Relaxed structures: InAl3BAs5

Films of InAl3BAs5 with (11-20) faces were cut to different thicknesses. Each has the bulk's composition, and bare surfaces. Indices refer to the conventional cell of the ordered crystal (R3m). The in-plane lattice was held at the bulk's, and all atoms relaxed.

InAl3BAs5 (R3m), relaxed in r2SCAN+D3(BJ)-ATM (our DFT code):
{"group": "R3m", "cell": {"a": 3.945, "c": 48.855}, "sites": [["Al", "3a", 0, 0, 0.0038], ["Al", "3a", 0, 0, 0.1942], ["Al", "3a", 0, 0, 0.4044], ["As", "3a", 0, 0, 0.1439], ["As", "3a", 0, 0, 0.3544], ["As", "3a", 0, 0, 0.5446], ["As", "3a", 0, 0, 0.7551], ["As", "3a", 0, 0, 0.9542], ["B", "3a", 0, 0, 0.7975], ["In", "3a", 0, 0, 0.5979]]}

The (11-20) surface of InAl3BAs5 (R3m), 3.9 Å film, relaxed in r2SCAN (our DFT code):
20
Lattice="16.494 -0.0071 0 -0.9483 6.7946 0 0 0 14.9734" pbc="T T F"
As 13.941 2.899 5.985
As 0.234 5.796 6.236
As 9.811 6.615 6.221
As 4.19 1.819 6.346
As 6.642 4.123 7.044
Al 15.98 3.639 7.112
In 13.053 0.728 7.159
Al 2.362 6.519 7.171
B 5.968 2.195 7.255
Al 8.959 4.7 7.445
Al 9.433 1.303 7.529
B 5.493 5.592 7.718
Al 2.836 3.121 7.802
In 12.579 4.125 7.814
Al 16.454 0.242 7.862
As 7.116 0.725 7.929
As 3.716 5.217 8.627
As 0.708 2.398 8.737
As 10.286 3.218 8.752
As 13.467 6.296 8.988

The (11-20) surface of InAl3BAs5 (R3m), 3.9 Å film, relaxed in PBEsol (our DFT code):
20
Lattice="16.4864 0.0001 0 -0.9449 6.7703 0 0 0 14.9734" pbc="T T F"
As 13.956 2.866 5.988
As 0.259 5.743 6.204
As 9.812 6.61 6.204
As 4.193 1.826 6.312
As 6.626 4.118 7.043
In 13.042 0.72 7.186
Al 15.974 3.626 7.161
Al 2.357 6.517 7.197
B 5.952 2.199 7.252
Al 9.421 1.32 7.523
Al 8.949 4.705 7.45
B 5.479 5.584 7.721
Al 16.447 0.241 7.813
Al 2.829 3.132 7.777
In 12.57 4.105 7.787
As 7.098 0.733 7.931
As 3.721 5.211 8.661
As 0.732 2.358 8.769
As 10.285 3.225 8.77
As 13.483 6.251 8.985

The (11-20) surface of InAl3BAs5 (R3m), 3.9 Å film, relaxed in r2SCAN+D3(BJ)-ATM (our DFT code):
20
Lattice="16.4436 -0.0047 0 -0.9444 6.767 0 0 0 14.9734" pbc="T T F"
As 13.9 2.886 5.978
As 0.232 5.773 6.227
As 9.785 6.586 6.213
As 4.174 1.816 6.336
As 6.621 4.113 7.036
Al 15.933 3.625 7.111
In 13.017 0.721 7.158
Al 2.353 6.494 7.171
B 5.947 2.191 7.251
Al 8.935 4.681 7.446
Al 9.407 1.297 7.527
B 5.474 5.574 7.722
Al 2.826 3.111 7.802
In 12.545 4.104 7.815
Al 16.405 0.241 7.862
As 7.094 0.729 7.937
As 3.702 5.2 8.637
As 0.705 2.389 8.746
As 10.258 3.203 8.76
As 13.428 6.269 8.995

The (11-20) surface of InAl3BAs5 (R3m), 3.9 Å film, relaxed in LDA (CP2K):
20
Lattice="16.3491 -0.0035 0 -0.9385 6.7247 0 0 0 14.9734" pbc="T T F"
As 13.839 2.847 5.992
As 0.247 5.716 6.22
As 9.729 6.556 6.216
As 4.157 1.812 6.331
As 6.575 4.084 7.041
In 12.934 0.714 7.191
Al 15.837 3.606 7.156
Al 2.337 6.469 7.192
B 5.905 2.177 7.259
Al 9.347 1.305 7.52
Al 8.877 4.667 7.454
B 5.436 5.54 7.714
Al 16.306 0.244 7.818
Al 2.806 3.107 7.781
In 12.465 4.077 7.783
As 7.044 0.721 7.932
As 3.687 5.174 8.643
As 0.716 2.354 8.753
As 10.198 3.194 8.757
As 13.37 6.209 8.981

The (11-20) surface of InAl3BAs5 (R3m), 5.9 Å film, relaxed in r2SCAN (our DFT code):
30
Lattice="16.494 -0.0071 0 -0.9483 6.7946 0 0 0 16.9468" pbc="T T F"
As 13.772 3.18 5.981
As 10.416 0.216 6.21
As 0.108 5.939 6.234
As 4.211 1.778 6.308
In 12.975 0.788 6.612
Al -0.47 3.66 6.794
Al 2.394 6.413 6.868
Al 9.049 4.804 6.985
As 6.655 4.115 7.219
B 5.768 2.143 7.603
As 7.12 0.732 8.473
Al 9.591 0.97 8.473
As 0.75 2.389 8.473
Al 3.302 2.54 8.473
As 10.341 3.368 8.473
In 12.987 3.81 8.473
As 3.61 5.022 8.473
B 5.603 5.507 8.473
As 13.406 6.382 8.473
Al -0.632 6.739 8.473
B 5.768 2.143 9.344
As 6.655 4.115 9.727
Al 9.049 4.804 9.962
Al 2.394 6.413 10.079
Al -0.47 3.66 10.153
In 12.975 0.788 10.335
As 4.211 1.778 10.639
As 10.416 0.216 10.736
As 0.108 5.939 10.713
As 13.772 3.18 10.966

The (11-20) surface of InAl3BAs5 (R3m), 5.9 Å film, relaxed in PBEsol (our DFT code):
30
Lattice="16.4864 0.0001 0 -0.9449 6.7703 0 0 0 16.9468" pbc="T T F"
As 13.758 3.191 5.981
As 10.403 0.24 6.201
As 0.095 5.932 6.214
As 4.226 1.773 6.291
In 12.959 0.807 6.641
Al -0.477 3.657 6.826
Al 2.381 6.394 6.894
Al 9.047 4.8 7.002
As 6.64 4.093 7.217
B 5.77 2.128 7.594
As 7.108 0.725 8.473
Al 9.589 0.949 8.473
As 0.781 2.375 8.473
Al 3.334 2.501 8.473
As 10.352 3.347 8.473
In 12.996 3.794 8.473
As 3.614 4.984 8.473
B 5.597 5.477 8.473
As 13.418 6.367 8.473
Al -0.6 6.697 8.473
B 5.77 2.128 9.352
As 6.64 4.093 9.729
Al 9.047 4.8 9.945
Al -0.477 3.657 10.121
Al 2.381 6.394 10.053
In 12.959 0.807 10.306
As 10.403 0.24 10.745
As 4.226 1.773 10.656
As 0.095 5.932 10.733
As 13.758 3.191 10.966

The (11-20) surface of InAl3BAs5 (R3m), 5.9 Å film, relaxed in r2SCAN+D3(BJ)-ATM (our DFT code):
30
Lattice="16.4436 -0.0047 0 -0.9444 6.767 0 0 0 16.9468" pbc="T T F"
As 13.729 3.169 5.98
As 10.381 0.218 6.209
As 0.103 5.92 6.232
As 4.198 1.774 6.304
In 12.936 0.781 6.611
Al -0.466 3.645 6.793
Al 2.386 6.386 6.868
Al 9.025 4.782 6.985
As 6.635 4.101 7.219
B 5.751 2.138 7.602
As 7.099 0.734 8.473
Al 9.564 0.964 8.473
As 0.751 2.382 8.473
Al 3.298 2.525 8.473
As 10.316 3.353 8.473
In 12.954 3.789 8.473
As 3.596 5.001 8.473
B 5.584 5.488 8.473
As 13.366 6.357 8.473
Al -0.627 6.712 8.473
B 5.751 2.138 9.345
As 6.635 4.101 9.727
Al 9.025 4.782 9.962
Al 2.386 6.386 10.079
Al -0.466 3.645 10.154
In 12.936 0.781 10.336
As 4.198 1.774 10.642
As 10.381 0.218 10.738
As 0.103 5.92 10.714
As 13.729 3.169 10.967

The (11-20) surface of InAl3BAs5 (R3m), 5.9 Å film, relaxed in LDA (CP2K):
30
Lattice="16.3491 -0.0035 0 -0.9385 6.7247 0 0 0 16.9468" pbc="T T F"
As 13.64 3.172 5.995
As 10.312 0.234 6.223
As 0.094 5.896 6.236
As 4.179 1.769 6.318
In 12.856 0.795 6.647
Al -0.469 3.63 6.82
Al 2.37 6.348 6.894
Al 8.976 4.76 7.006
As 6.588 4.063 7.22
B 5.725 2.111 7.604
As 7.056 0.716 8.473
Al 9.512 0.942 8.473
As 0.757 2.361 8.473
Al 3.281 2.492 8.473
As 10.262 3.32 8.473
In 12.884 3.758 8.473
As 3.58 4.953 8.473
B 5.554 5.437 8.473
As 13.306 6.316 8.473
Al -0.598 6.655 8.473
B 5.725 2.111 9.343
As 6.588 4.063 9.726
Al 8.976 4.76 9.941
Al -0.469 3.63 10.127
Al 2.37 6.348 10.053
In 12.856 0.795 10.3
As 4.179 1.769 10.629
As 10.312 0.234 10.724
As 0.094 5.896 10.711
As 13.64 3.172 10.952

The (11-20) surface of InAl3BAs5 (R3m), 7.9 Å film, relaxed in r2SCAN (our DFT code):
40
Lattice="16.494 -0.0071 0 -0.9483 6.7946 0 0 0 18.9203" pbc="T T F"
As 13.753 3.151 5.868
As 10.332 0.232 6.175
As 0.232 5.872 6.201
As 4.286 1.785 6.323
In 12.856 0.834 6.675
Al 15.961 3.639 6.802
As 6.451 4.225 6.897
Al 2.49 6.377 6.944
Al 8.796 4.871 7.108
B 6.03 2.178 7.293
In 12.779 3.911 8.221
Al 9.567 1.152 8.332
Al 3.152 2.69 8.313
Al -0.67 6.737 8.313
As 13.386 6.42 8.444
As 0.7 2.367 8.463
As 10.163 3.525 8.545
As 7.061 0.899 8.55
As 3.674 5.063 8.58
B 5.739 5.349 8.605
As 4.148 1.666 10.341
B 6.214 1.952 10.315
As 10.638 0.128 10.375
As 6.587 4.296 10.37
As 13.86 3.022 10.476
As 0.226 5.764 10.457
Al -0.196 3.34 10.607
Al 9.093 4.549 10.588
Al 2.678 6.087 10.607
In 13.253 0.514 10.699
B 5.556 5.575 11.628
Al 9.27 1.473 11.812
As 6.925 0.827 12.023
Al 2.964 2.98 11.976
Al 16.435 0.242 12.118
In 12.382 4.232 12.245
As 3.812 5.183 12.597
As 0.706 2.475 12.72
As 9.857 3.629 12.745
As 13.279 6.548 13.053

The (11-20) surface of InAl3BAs5 (R3m), 7.9 Å film, relaxed in PBEsol (our DFT code):
40
Lattice="16.4864 0.0001 0 -0.9449 6.7703 0 0 0 18.9203" pbc="T T F"
As 13.734 3.149 5.863
As 10.326 0.231 6.159
As 0.229 5.864 6.176
As 4.305 1.796 6.306
In 12.837 0.846 6.708
Al 15.935 3.649 6.834
As 6.438 4.201 6.941
Al 2.477 6.38 6.978
Al 8.79 4.869 7.166
B 6.022 2.163 7.328
In 12.784 3.894 8.222
Al 9.565 1.13 8.326
Al 3.161 2.679 8.3
Al -0.653 6.704 8.305
As 0.707 2.358 8.473
As 13.39 6.4 8.453
As 7.055 0.879 8.563
As 10.178 3.496 8.567
As 3.682 5.049 8.595
B 5.737 5.354 8.63
As 4.155 1.663 10.325
B 6.209 1.968 10.291
As 10.651 0.111 10.353
As 6.582 4.264 10.357
As 0.234 5.743 10.447
As 13.863 3.015 10.468
Al -0.181 3.319 10.616
Al 9.092 4.516 10.594
Al 2.688 6.064 10.62
In 13.256 0.509 10.698
B 5.55 5.548 11.592
Al 9.262 1.483 11.754
Al 2.95 2.995 11.942
As 6.91 0.815 11.979
Al 16.408 0.264 12.087
In 12.365 4.231 12.212
As 3.833 5.181 12.615
As 0.701 2.479 12.744
As 9.853 3.616 12.762
As 13.262 6.534 13.057

The (11-20) surface of InAl3BAs5 (R3m), 7.9 Å film, relaxed in r2SCAN+D3(BJ)-ATM (our DFT code):
40
Lattice="16.4436 -0.0047 0 -0.9444 6.767 0 0 0 18.9203" pbc="T T F"
As 13.709 3.141 5.867
As 10.298 0.235 6.174
As 0.229 5.851 6.2
As 4.272 1.78 6.321
In 12.816 0.829 6.679
Al 15.911 3.626 6.805
As 6.432 4.212 6.901
Al 2.482 6.35 6.948
Al 8.773 4.852 7.112
B 6.012 2.17 7.294
In 12.742 3.893 8.222
Al 9.539 1.147 8.331
Al 3.142 2.678 8.312
Al -0.666 6.708 8.314
As 13.347 6.395 8.448
As 0.698 2.358 8.467
As 7.041 0.896 8.553
As 10.135 3.511 8.552
As 3.662 5.043 8.585
B 5.724 5.334 8.608
As 4.134 1.66 10.335
B 6.196 1.95 10.312
As 10.607 0.128 10.368
As 6.569 4.28 10.368
As 13.819 3.011 10.472
As 0.225 5.741 10.453
Al -0.194 3.325 10.607
Al 9.066 4.53 10.589
Al 2.67 6.061 10.608
In 13.214 0.509 10.699
B 5.54 5.554 11.627
Al 9.245 1.468 11.808
As 6.904 0.829 12.019
Al 2.954 2.967 11.973
Al 16.384 0.242 12.115
In 12.344 4.213 12.241
As 3.8 5.163 12.599
As 0.701 2.468 12.72
As 9.825 3.618 12.747
As 13.237 6.524 13.053

The (11-20) surface of InAl3BAs5 (R3m), 7.9 Å film, relaxed in LDA (CP2K):
40
Lattice="16.3491 -0.0035 0 -0.9385 6.7247 0 0 0 18.9203" pbc="T T F"
As 13.621 3.132 5.882
As 10.233 0.235 6.188
As 0.227 5.826 6.206
As 4.263 1.786 6.334
In 12.736 0.838 6.718
Al 15.813 3.613 6.833
As 6.381 4.175 6.948
Al 2.47 6.326 6.976
Al 8.718 4.825 7.151
B 5.977 2.145 7.334
In 12.672 3.858 8.231
Al 9.484 1.125 8.337
Al 3.13 2.662 8.311
Al -0.651 6.659 8.315
As 0.696 2.341 8.477
As 13.276 6.349 8.457
As 6.998 0.874 8.57
As 10.081 3.475 8.565
As 3.648 5.014 8.6
B 5.69 5.315 8.632
As 4.117 1.652 10.32
B 6.159 1.953 10.288
As 10.55 0.113 10.355
As 6.529 4.237 10.351
As 0.227 5.704 10.443
As 13.745 2.986 10.463
Al -0.182 3.297 10.606
Al 9.015 4.488 10.583
Al 2.66 6.025 10.609
In 13.141 0.496 10.689
B 5.508 5.508 11.586
Al 9.188 1.463 11.769
Al 2.94 2.964 11.945
As 6.85 0.812 11.972
Al 16.282 0.251 12.088
In 12.267 4.2 12.202
As 3.794 5.148 12.586
As 0.696 2.464 12.714
As 9.763 3.597 12.732
As 13.152 6.494 13.038
